Crystal record: TiSnPtS4Se2 (Cm)

This crystal was built from Sn2PtS4Se2 (Cm; itself made from SnS2 by substitution) by replacing 50% of the Sn by Ti in an ordered pattern.

How was it computed?
The geometry is from HSE06+D3 (VASP, 450 eV cutoff) under symmetry constraints. Values from r2SCAN+D3(BJ) (VASP) follow a separate relaxation.

Computing times, on virtual CPUs of a shared Intel Xeon server
Method | k-points | One run
HSE06+D3 (VASP) | 4×3×4 | not given
r2SCAN+D3(BJ) (VASP) | 7×5×7 | not given
GLLB-SC (GPAW) | 7×5×7 | 6.8 min on 2 CPUs
MS-PBEl (VASP) | 7×5×7 | not given
PBE0 (VASP) | 4×3×4 | not given
RPA@r2SCAN (VASP) | n/a | not given
One run is the wall time to compute the 9-atom cell from scratch, at fixed geometry with those k-points, plus any analysis of its bands, orbitals and charges, which differs between methods. Semilocal runs correct the energies, forces and stresses of HSE06+D3 (VASP) for a coarse k-mesh, and a single run's time leaves them out. The RPA's time for a cell covers about twenty starts of its program, on the primitive cell and several k-meshes, which count as one run.

Spin-orbit coupling is left out of the properties listed below, though the crystal holds Pt. The formation energy's elemental references include the S8 molecule. HSE06+D3 (VASP): In tests on layered crystals, this functional mostly had a layer's own lattice within 1%, but put the layers 2 to 3% too far apart. The HSE06+D3 k-mesh is coarse, which can put its gap about 0.05 eV off.

Where are the atoms?
The crystal is monoclinic, Cm (No. 8), with a = 18.138 Å, b = 3.576 Å, c = 5.952 Å, β = 90.1°. Its sites are S 2a (0.4440, 0, 0.772), 2a (0.8883, 0, 0.261), 2a (0.2251, 0, 0.241), 2a (0.5447, 0, 0.207); Se 2a (0.7896, 0, 0.756), 2a (0.0993, 0, 0.740); Ti 2a (0.3472, 0, 0.026); Sn 2a (0.6696, 0, 0.997); Pt 2a (0.9922, 0, 0.998).

What is known of its stability?
At 0 K, the machine-learned potential PET-OMat-S+D3(BJ) finds no imaginary vibration in a supercell of 72 atoms. Its HSE06+D3 energy of mixing from Sn2PtS4Se2 and Ti2PtS4Se2 in the Cm structure is +15 meV/atom. The RPA's numerical error is about 5 meV per atom in a crystal with a clear gap and 15 in one without, or at times three times that, so it doesn't resolve smaller differences. In RPA@r2SCAN (VASP), at the HSE06+D3 geometry, this crystal's formation energy from the elements is −0.763 eV/atom, and its energy of mixing from Sn2PtS4Se2 and Ti2PtS4Se2 in the Cm structure is 12.8 meV/atom.

What does the calculation predict?
Method | Band gap (eV) | Formation energy (eV/atom) | Volume per atom (Å³) | Harmonic-mean hole mass (m_e)
HSE06+D3 | 1.44 | n/a | 21.45 | n/a
r2SCAN+D3(BJ) | 0.85 | −0.797 | 21.16 | 0.62

In HSE06+D3 the gap is indirect; the valence edge is mainly Se p and S p. PBE0 typically makes a semiconductor's gap 0.5 eV too wide. The hybrid PBE0 in the program VASP disagrees on the band gap, giving 2.13 eV. Rev-vdW-DF2 in the program VASP disagrees on the harmonic-mean hole mass, giving 0.42 m_e.